Relaxed structures: WMo8Pt3

One point defect at a time was put into WMo8Pt3: Mo vacancy (site 4 of 5); Pt vacancy (next to 10 Mo and 2 W). The perfect cell has 24 atoms. Its lattice was held, and the atoms relaxed.

WMo8Pt3 (P2/m), relaxed in r2SCAN:
{"group": "P2/m", "cell": {"a": 5.591, "b": 3.939, "c": 8.827, "beta": 108.12}, "sites": [["Mo", "1a", 0, 0, 0], ["Mo", "1h", 0.5, 0.5, 0.5], ["Mo", "2m", 0.3377, 0, 0.6675], ["Mo", "2n", 0.1686, 0.5, 0.8333], ["Mo", "2n", 0.3303, 0.5, 0.1657], ["Pt", "1d", 0.5, 0, 0], ["Pt", "2m", 0.164, 0, 0.3339], ["W", "1f", 0, 0.5, 0.5]]}

WMo8Pt3 (P2/m), relaxed in PBEsol:
{"group": "P2/m", "cell": {"a": 5.559, "b": 3.918, "c": 8.775, "beta": 108.15}, "sites": [["Mo", "1a", 0, 0, 0], ["Mo", "1h", 0.5, 0.5, 0.5], ["Mo", "2m", 0.337, 0, 0.6675], ["Mo", "2n", 0.1682, 0.5, 0.8335], ["Mo", "2n", 0.331, 0.5, 0.1658], ["Pt", "1d", 0.5, 0, 0], ["Pt", "2m", 0.1647, 0, 0.3337], ["W", "1f", 0, 0.5, 0.5]]}

A neutral Mo vacancy (site 4 of 5) in WMo8Pt3 (P2/m), 24-atom cell, relaxed in r2SCAN:
23
Lattice="-5.5913 3.9389 0.0167 -5.5913 -3.9389 0.0167 2.7706 0 8.3812" pbc="T T T"
Pt -8.375 0 0.038
Mo -5.565 0 0.036
Pt -2.78 0 0.038
Mo -4.162 -2.027 1.423
Mo -6.957 -1.915 1.399
Mo -6.957 1.915 1.399
Mo -4.162 2.027 1.423
Pt -5.54 0 2.826
Mo -2.774 0 2.8
Pt -0.009 0 2.793
W -4.23 -2.025 4.225
Mo -7.021 -1.907 4.196
Mo -7.021 1.907 4.196
W -4.23 2.025 4.225
Pt -8.439 0 5.594
Mo -5.657 0 5.642
Pt -2.85 0 5.566
Mo -0.077 0 5.585
Mo -4.227 -1.97 7.006
Mo -1.435 -1.933 7.002
Mo -1.435 1.933 7.002
Mo -4.227 1.97 7.006
Mo -8.395 0 8.393

A neutral Mo vacancy (site 4 of 5) in WMo8Pt3 (P2/m), 24-atom cell, relaxed in PBEsol:
23
Lattice="-5.5592 3.9175 0.0155 -5.5592 -3.9175 0.0155 2.7563 0 8.3314" pbc="T T T"
Pt -8.327 0 0.034
Mo -5.534 0 0.033
Pt -2.768 0 0.032
Mo -4.144 -2.014 1.41
Mo -6.925 -1.909 1.394
Mo -6.925 1.909 1.394
Mo -4.144 2.014 1.41
Pt -5.515 0 2.803
Mo -2.765 0 2.782
Pt -0.018 0 2.777
W -4.203 -2.01 4.195
Mo -6.98 -1.899 4.171
Mo -6.98 1.899 4.171
W -4.203 2.01 4.195
Pt -2.821 0 5.539
Pt -8.384 0 5.565
Mo -5.611 0 5.6
Mo -0.067 0 5.552
Mo -4.196 -1.959 6.966
Mo -1.42 -1.928 6.957
Mo -1.42 1.928 6.957
Mo -4.196 1.959 6.966
Mo -8.35 0 8.348

A neutral Pt vacancy (next to 10 Mo and 2 W) in WMo8Pt3 (P2/m), 24-atom cell, relaxed in r2SCAN:
23
Lattice="-5.5913 3.9389 0.0167 -5.5913 -3.9389 0.0167 2.7706 0 8.3812" pbc="T T T"
Pt -2.854 0 0.02
Mo -6.981 -1.969 1.411
Mo -4.188 -1.998 1.411
Mo -6.981 1.969 1.411
Mo -4.188 1.998 1.411
Pt -5.528 0 2.805
Mo -2.77 0 2.808
Pt -0.002 0 2.808
Mo -8.341 0 2.857
W -4.148 -2.022 4.224
Mo -6.989 -1.926 4.245
Mo -6.989 1.926 4.245
W -4.148 2.022 4.224
Mo -5.629 0 5.605
Pt -2.827 0 5.598
Mo -0.028 0 5.608
Mo -4.235 -2.016 6.971
Mo -1.494 -2.033 6.983
Mo -4.235 2.016 6.971
Mo -1.494 2.033 6.983
Pt -5.605 0 8.403
Mo -2.837 0 8.386
Mo 2.734 0 8.353

A neutral Pt vacancy (next to 10 Mo and 2 W) in WMo8Pt3 (P2/m), 24-atom cell, relaxed in PBEsol:
23
Lattice="-5.5592 3.9175 0.0155 -5.5592 -3.9175 0.0155 2.7563 0 8.3314" pbc="T T T"
Pt -2.833 0 0.016
Mo -6.944 -1.959 1.403
Mo -4.167 -1.985 1.399
Mo -6.944 1.959 1.403
Mo -4.167 1.985 1.399
Mo -8.296 0 2.834
Pt -5.504 0 2.789
Mo -2.758 0 2.79
Pt -0.004 0 2.789
W -4.125 -2.011 4.199
Mo -6.948 -1.917 4.217
Mo -6.948 1.917 4.217
W -4.125 2.011 4.199
Mo -5.592 0 5.572
Pt -2.806 0 5.565
Mo -0.025 0 5.573
Mo -4.205 -2.002 6.933
Mo -1.478 -2.019 6.939
Mo -4.205 2.002 6.933
Mo -1.478 2.019 6.939
Mo -2.817 0 8.337
Mo 2.722 0 8.303
Pt -5.573 0 8.35
